Relaxed structures: CoNi3Si8

Biaxial strain was applied to CoNi3Si8 in the (001) plane. Positive strain is tensile. Indices refer to the conventional cell of the ordered crystal (Pmmm). On the cubic axes of the simpler crystal in which Co and Ni aren't told apart, (001) is of the type {110}. The atoms and the rest of the lattice relaxed, so that the only stress is the imposed one.

CoNi3Si8 (Pmmm), -2% biaxial strain in the (001) plane, relaxed in PBE (VASP):
{"group": "Pmmm", "cell": {"a": 3.752, "b": 5.293, "c": 7.782}, "sites": [["Co", "1h", 0.5, 0.5, 0.5], ["Ni", "1f", 0.5, 0.5, 0], ["Ni", "2q", 0, 0, 0.2478], ["Si", "2m", 0, 0.2465, 0], ["Si", "2n", 0, 0.2479, 0.5], ["Si", "4v", 0.5, 0.2559, 0.2535]]}

CoNi3Si8 (Pmmm), -1% biaxial strain in the (001) plane, relaxed in PBE (VASP):
{"group": "Pmmm", "cell": {"a": 3.79, "b": 5.347, "c": 7.717}, "sites": [["Co", "1h", 0.5, 0.5, 0.5], ["Ni", "1f", 0.5, 0.5, 0], ["Ni", "2q", 0, 0, 0.2482], ["Si", "2m", 0, 0.2489, 0], ["Si", "2n", 0, 0.2507, 0.5], ["Si", "4v", 0.5, 0.2538, 0.2535]]}

CoNi3Si8 (Pmmm), +1% biaxial strain in the (001) plane, relaxed in PBE (VASP):
{"group": "Pmmm", "cell": {"a": 3.867, "b": 5.455, "c": 7.598}, "sites": [["Co", "1h", 0.5, 0.5, 0.5], ["Ni", "1f", 0.5, 0.5, 0], ["Ni", "2q", 0, 0, 0.2487], ["Si", "2m", 0, 0.2531, 0], ["Si", "2n", 0, 0.2556, 0.5], ["Si", "4v", 0.5, 0.2499, 0.2535]]}

CoNi3Si8 (Pmmm), +2% biaxial strain in the (001) plane, relaxed in PBE (VASP):
{"group": "Pmmm", "cell": {"a": 3.905, "b": 5.509, "c": 7.545}, "sites": [["Co", "1h", 0.5, 0.5, 0.5], ["Ni", "1f", 0.5, 0.5, 0], ["Ni", "2q", 0, 0, 0.249], ["Si", "2m", 0, 0.255, 0], ["Si", "2n", 0, 0.2579, 0.5], ["Si", "4v", 0.5, 0.248, 0.2536]]}

CoNi3Si8 (Pmmm), +2% biaxial strain in the (001) plane, other dimensions held, relaxed in PBE (VASP):
{"group": "Pmmm", "cell": {"a": 3.905, "b": 5.509, "c": 7.656}, "sites": [["Co", "1h", 0.5, 0.5, 0.5], ["Ni", "1f", 0.5, 0.5, 0], ["Ni", "2q", 0, 0, 0.2488], ["Si", "2m", 0, 0.2532, 0], ["Si", "2n", 0, 0.2561, 0.5], ["Si", "4v", 0.5, 0.2498, 0.2537]]}
